Relaxed structures: InGa3Se4Te2

In InGa3Se4Te2, every In atom was replaced by Al or Sb. Each began in the structure of InGa3Se4Te2, and the atoms and the lattice relaxed within its symmetry.

InGa3Se4Te2 (Cm), relaxed in CAM-B3LYP+SOC (our DFT code):
{"group": "Cm", "cell": {"a": 13.347, "b": 4.083, "c": 12.115, "beta": 114.55}, "sites": [["Ga", "2a", 0.1599, 0, 0.0727], ["Ga", "2a", 0.3428, 0.5, 0.9274], ["Ga", "2a", 0.3434, 0.5, 0.4099], ["In", "2a", 0.1639, 0, 0.5726], ["Se", "2a", 0.0005, 0, 0.8882], ["Se", "2a", 0.3313, 0, 0.0433], ["Se", "2a", 0.3413, 0, 0.5302], ["Se", "2a", 0.4992, 0.5, 0.3695], ["Te", "2a", 0.1583, 0.5, 0.21], ["Te", "2a", 0.1594, 0.5, 0.7262]]}

InGa3Se4Te2 (Cm), relaxed in LDA (CP2K):
{"group": "Cm", "cell": {"a": 12.993, "b": 3.992, "c": 11.484, "beta": 114.68}, "sites": [["Ga", "2a", 0.1602, 0, 0.0693], ["Ga", "2a", 0.3441, 0.5, 0.4097], ["Ga", "2a", 0.3444, 0.5, 0.9281], ["In", "2a", 0.1637, 0, 0.5711], ["Se", "2a", 0.3436, 0, 0.0591], ["Se", "2a", 0.3533, 0, 0.5445], ["Se", "2a", 0.4971, 0.5, 0.3538], ["Se", "2a", 0.4986, 0.5, 0.872], ["Te", "2a", 0.1473, 0.5, 0.2115], ["Te", "2a", 0.1477, 0.5, 0.7308]]}

AlGa3Se4Te2 (Cm), relaxed in HSE06 (our DFT code):
{"group": "Cm", "cell": {"a": 13.091, "b": 4.013, "c": 11.768, "beta": 114.54}, "sites": [["Al", "2a", 0.3387, 0.5, 0.4303], ["Ga", "2a", 0.1566, 0, 0.0793], ["Ga", "2a", 0.1569, 0, 0.5804], ["Ga", "2a", 0.3391, 0.5, 0.9296], ["Se", "2a", 0.1626, 0.5, 0.955], ["Se", "2a", 0.1644, 0.5, 0.4566], ["Se", "2a", 0.4962, 0.5, 0.6212], ["Se", "2a", 0.4973, 0.5, 0.1228], ["Te", "2a", 0.3433, 0, 0.2877], ["Te", "2a", 0.3448, 0, 0.787]]}

SbGa3Se4Te2 (Cm), relaxed in HSE06 (our DFT code):
{"group": "Cm", "cell": {"a": 13.53, "b": 3.986, "c": 13.116, "beta": 120.63}, "sites": [["Ga", "2a", 0.0421, 0.5, 0.4033], ["Ga", "2a", 0.1003, 0, 0.9268], ["Ga", "2a", 0.403, 0.5, 0.0562], ["Sb", "2a", 0.4282, 0, 0.6236], ["Se", "2a", 0.1548, 0, 0.4949], ["Se", "2a", 0.2139, 0.5, 0.0436], ["Se", "2a", 0.3683, 0, 0.408], ["Se", "2a", 0.4047, 0.5, 0.8753], ["Te", "2a", 0.0251, 0.5, 0.1902], ["Te", "2a", 0.1096, 0, 0.7281]]}

SbGa3Se4Te2 (Cm), relaxed in CAM-B3LYP+SOC (our DFT code):
{"group": "Cm", "cell": {"a": 13.742, "b": 4.001, "c": 13.306, "beta": 119.32}, "sites": [["Ga", "2a", 0.0952, 0, 0.9411], ["Ga", "2a", 0.3983, 0.5, 0.0721], ["Ga", "2a", 0.4565, 0, 0.5956], ["Sb", "2a", 0.0706, 0.5, 0.3766], ["Se", "2a", 0.0869, 0, 0.1157], ["Se", "2a", 0.1251, 0.5, 0.5856], ["Se", "2a", 0.2872, 0, 0.9647], ["Se", "2a", 0.3488, 0.5, 0.514], ["Te", "2a", 0.3976, 0.5, 0.2735], ["Te", "2a", 0.4837, 0, 0.8111]]}

SbGa3Se4Te2 (Cm), relaxed in LDA (CP2K):
{"group": "Cm", "cell": {"a": 13.106, "b": 3.935, "c": 12.35, "beta": 120.18}, "sites": [["Ga", "2a", 0.1512, 0, 0.0526], ["Ga", "2a", 0.3271, 0.5, 0.9295], ["Ga", "2a", 0.3617, 0.5, 0.3961], ["Sb", "2a", 0.1978, 0, 0.6251], ["Se", "2a", 0.0414, 0, 0.3943], ["Se", "2a", 0.3416, 0, 0.0615], ["Se", "2a", 0.3487, 0, 0.5035], ["Se", "2a", 0.4678, 0.5, 0.8608], ["Te", "2a", 0.1105, 0.5, 0.7351], ["Te", "2a", 0.1524, 0.5, 0.1914]]}
